Relaxed structures: SiGe

One point defect at a time was put into SiGe: Ge-on-Si antisite (site 1 of 4); Si-on-Ge antisite (next to 3 Ge and 1 Si); Cu interstitial. The perfect cell has 32 atoms. Its lattice was held, and the atoms relaxed.

A neutral Ge-on-Si antisite (site 1 of 4) in SiGe (P3m1), 32-atom cell, relaxed in PBEsol (GPAW):
{"group": "P3m1", "cell": {"a": 7.846, "c": 12.855}, "sites": [["Ge", "1a", 0, 0, 0.6559], ["Ge", "1b", "1/3", "2/3", 0.0894], ["Ge", "1b", "1/3", "2/3", 0.5925], ["Ge", "1c", "2/3", "1/3", 0.1563], ["Ge", "1c", "2/3", "1/3", 0.3484], ["Ge", "3d", 0.1663, 0.3325, 0.3477], ["Ge", "3d", 0.1665, 0.333, 0.156], ["Ge", "3d", 0.3334, 0.1667, 0.0893], ["Ge", "3d", 0.5021, 0.0042, 0.6567], ["Si", "1a", 0, 0, 0.8448], ["Si", "1b", "1/3", "2/3", 0.4072], ["Si", "1b", "1/3", "2/3", 0.9023], ["Si", "3d", 0.3332, 0.1666, 0.5928], ["Si", "3d", 0.3333, 0.1666, 0.9028], ["Si", "3d", 0.3335, 0.1667, 0.4106], ["Si", "3d", 0.5003, 0.0005, 0.8452]]}

A neutral Si-on-Ge antisite (next to 3 Ge and 1 Si) in SiGe (P3m1), 32-atom cell, relaxed in PBEsol (GPAW):
{"group": "P3m1", "cell": {"a": 7.846, "c": 12.855}, "sites": [["Ge", "1b", "1/3", "2/3", 0.1561], ["Ge", "1b", "1/3", "2/3", 0.3482], ["Ge", "1c", "2/3", "1/3", 0.6555], ["Ge", "3d", 0.1665, 0.3331, 0.6559], ["Ge", "3d", 0.3292, 0.1646, 0.1552], ["Ge", "3d", 0.3327, 0.1664, 0.3478], ["Ge", "3d", 0.5, 0.0001, 0.0893], ["Si", "1a", 0, 0, 0.0896], ["Si", "1a", 0, 0, 0.4107], ["Si", "1a", 0, 0, 0.5929], ["Si", "1a", 0, 0, 0.9057], ["Si", "1c", "2/3", "1/3", 0.8446], ["Si", "3d", 0, 0.5, 0.5927], ["Si", "3d", 0.0001, 0.5001, 0.9025], ["Si", "3d", 0.1663, 0.3327, 0.8452], ["Si", "3d", 0.5001, 0.0001, 0.4102]]}

A neutral Cu interstitial in SiGe (P3m1), 32-atom cell, relaxed in PBEsol (GPAW):
33
Lattice="-3.9228 0 6.7945 -3.9228 0 -6.7945 0 -12.8546 0" pbc="T T T"
Si -3.877 -10.802 -4.527
Ge -3.875 -8.374 -4.525
Si -5.838 -11.556 -3.423
Si -5.839 -7.586 -3.387
Si -5.838 -5.222 -3.413
Ge -5.839 -1.096 -3.401
Ge -3.861 -4.407 -2.272
Ge -3.881 -1.936 -2.26
Si -5.838 -10.955 -1.13
Si -1.916 -10.802 -1.13
Ge -5.839 -8.535 -1.13
Ge -1.916 -8.374 -1.133
Cu -5.835 -6.078 -1.132
Si -7.824 -11.556 0.016
Si -3.853 -11.556 0.016
Si -7.793 -7.586 -0.001
Si -3.884 -7.586 -0.001
Si -7.814 -5.222 0.011
Si -3.861 -5.222 0.012
Ge -7.805 -1.096 0.005
Ge -3.872 -1.096 0.006
Ge -1.914 -4.407 1.134
Ge -1.915 -1.95 1.135
Ge -5.838 -1.937 1.131
Ge -5.838 -4.407 1.154
Si -3.877 -10.802 2.267
Ge -3.88 -8.374 2.269
Si -5.838 -11.544 3.4
Si -5.839 -7.581 3.4
Si -5.838 -5.254 3.4
Ge -5.838 -1.088 3.4
Ge -3.893 -4.407 4.522
Ge -3.873 -1.937 4.534
